Relaxed structures: Cr2CO

Films of Cr2CO with (11-20) faces were cut to different thicknesses. Each has the bulk's composition, and bare surfaces. The in-plane lattice was held at the bulk's, and all atoms relaxed.

The (11-20) surface of Cr2CO (P-6m2), 4.1 Å film, relaxed in PBE (VASP) (doubtful):
12
Lattice="5.3181 0 0 0 4.706 0 0 0 15.717" pbc="T T F"
O 2.659 0.989 6.502
C 0 3.813 6.561
Cr 1.272 2.349 6.712
Cr 4.046 2.349 6.712
C 0 1.468 7.858
O 2.659 3.228 7.858
Cr 1.264 4.623 7.858
Cr 4.054 4.623 7.858
Cr 1.272 2.349 9.005
Cr 4.046 2.349 9.005
O 2.659 0.989 9.215
C 0 3.813 9.156

The (11-20) surface of Cr2CO (P-6m2), 5.4 Å film, relaxed in PBE (VASP) (doubtful):
16
Lattice="5.3181 0 0 0 4.706 0 0 0 17.0755" pbc="T T F"
O 2.659 0.944 6.461
C 0 3.691 6.522
Cr 1.328 2.348 6.847
Cr 3.99 2.348 6.847
Cr 1.243 0.003 7.688
Cr 4.076 0.003 7.688
C 0 1.532 7.923
O 2.659 3.248 7.894
O 2.659 0.895 9.181
C 0 3.885 9.152
Cr 1.243 2.356 9.387
Cr 4.076 2.356 9.387
Cr 1.328 4.701 10.228
Cr 3.99 4.701 10.228
C 0 1.338 10.554
O 2.659 3.297 10.614

The (11-20) surface of Cr2CO (P-6m2), 6.8 Å film, relaxed in PBE (VASP) (doubtful):
20
Lattice="5.3181 0 0 0 4.706 0 0 0 18.434" pbc="T T F"
O 2.659 0.93 6.504
C 0 3.758 6.512
Cr 1.318 2.356 6.735
Cr 4 2.356 6.735
Cr 1.247 4.674 7.708
Cr 4.071 4.674 7.708
C 0 1.528 7.853
O 2.659 3.189 7.858
O 2.659 0.823 9.217
Cr 1.23 2.37 9.217
Cr 4.088 2.37 9.217
C 0 3.978 9.217
C 0 1.528 10.581
O 2.659 3.189 10.576
Cr 1.247 4.674 10.726
Cr 4.071 4.674 10.726
Cr 1.318 2.356 11.699
Cr 4 2.356 11.699
O 2.659 0.93 11.93
C 0 3.758 11.922

The (11-20) surface of Cr2CO (P-6m2), 8.2 Å film, relaxed in PBE (VASP) (doubtful):
24
Lattice="5.3181 0 0 0 4.706 0 0 0 19.7925" pbc="T T F"
O 2.659 0.948 6.47
C 0 3.711 6.484
Cr 1.325 2.348 6.796
Cr 3.993 2.348 6.796
Cr 1.243 4.677 7.654
Cr 4.075 4.677 7.654
C 0 1.508 7.901
O 2.659 3.216 7.886
O 2.659 0.793 9.183
C 0 3.96 9.154
Cr 1.246 2.377 9.268
Cr 4.072 2.377 9.268
Cr 1.246 0.024 10.524
Cr 4.072 0.024 10.524
C 0 1.607 10.639
O 2.659 3.146 10.609
O 2.659 0.863 11.907
C 0 3.861 11.891
Cr 1.243 2.324 12.138
Cr 4.075 2.324 12.138
Cr 1.325 4.701 12.997
Cr 3.993 4.701 12.997
C 0 1.358 13.308
O 2.659 3.301 13.322
